Crystal record: SbScSeSTe (Cm)

SbScSeSTe was modelled from SbGaSe2Te (Cm; itself made from Sb2Se2Te by substitution) by replacing Ga by Sc, then replacing 50% of the Se by S in an ordered pattern.

How was it computed?
r2SCAN+D3(BJ): meta-GGA DFT (our DFT code), gave the structure
HSE06+D3(BJ): hybrid DFT (our DFT code), relaxed for itself

Computing times, on virtual CPUs of a shared AMD EPYC server
Method | k-points | One run
r2SCAN+D3(BJ) (our DFT code) | 6×4×6 | 2.6 min on 1 CPU
r2SCAN+D3(BJ)-ATM (our DFT code) | 6×4×6 | 82 s on 1 CPU
PBE0 (VASP) | 4×2×4 | not given
HSE06+D3(BJ) (our DFT code) | 4×2×4 | 82 s on 2 CPUs
One run is the wall time to compute the 10-atom cell from scratch, at fixed geometry with those k-points, plus any analysis of its bands, orbitals and charges, which differs between methods. Semilocal runs correct the energies, forces and stresses of HSE06+D3(BJ) (our DFT code) for a coarse k-mesh, and a single run's time leaves them out.

Spin-orbit coupling is left out of the properties listed below, though the crystal holds Sb and Te. The formation energy's elemental references include the S8 molecule. HSE06+D3(BJ) (our DFT code): In tests on layered crystals, this functional made a layer's own lattice about 1% too small, and put the layers about 3% too close. The HSE06+D3(BJ) k-mesh is coarse, which can put its gap about 0.05 eV off.

Where are the atoms?
The crystal is monoclinic, Cm (No. 8), with a = 19.369 Å, b = 3.915 Å, c = 7.135 Å, β = 95.0°. Its sites are Sc 2a (0.9195, 0, 0.298), 2a (0.5821, 0, 0.197); S 2a (0.0082, 0, 0.047), 2a (0.8509, 0, 0.617); Se 2a (0.3424, 0, 0.113), 2a (0.4983, 0, 0.468); Sb 2a (0.4115, 0, 0.805), 2a (0.1078, 0, 0.698); Te 2a (0.1799, 0, 0.377), 2a (0.6867, 0, 0.909).

What does the calculation predict?
Band gap (eV): r2SCAN+D3(BJ) gives 0.81, HSE06+D3(BJ) gives 0.94
Formation energy (eV/atom): r2SCAN+D3(BJ) gives −1.072, HSE06+D3(BJ) gives −1.086
Volume per atom (Å³): r2SCAN+D3(BJ) gives 26.95, HSE06+D3(BJ) gives 25.29
Harmonic-mean electron mass (m_e): r2SCAN+D3(BJ) gives 0.862, HSE06+D3(BJ) gives 0.708

In r2SCAN+D3(BJ) the gap is indirect; the conduction edge is mainly Sb p and Sc d. PBE0 typically makes a semiconductor's gap 0.5 eV too wide. The hybrid PBE0 in the program VASP disagrees on the band gap, giving 1.73 eV. LDA in the program Quantum ESPRESSO disagrees on the band gap, giving 0.54 eV.

What is known of its stability?
At 0 K, r2SCAN+D3(BJ) finds no imaginary vibration at the zone centre. Its r2SCAN+D3(BJ) energy of mixing from SbScSe2Te and SbScS2Te in the Cm structure is +12 meV/atom.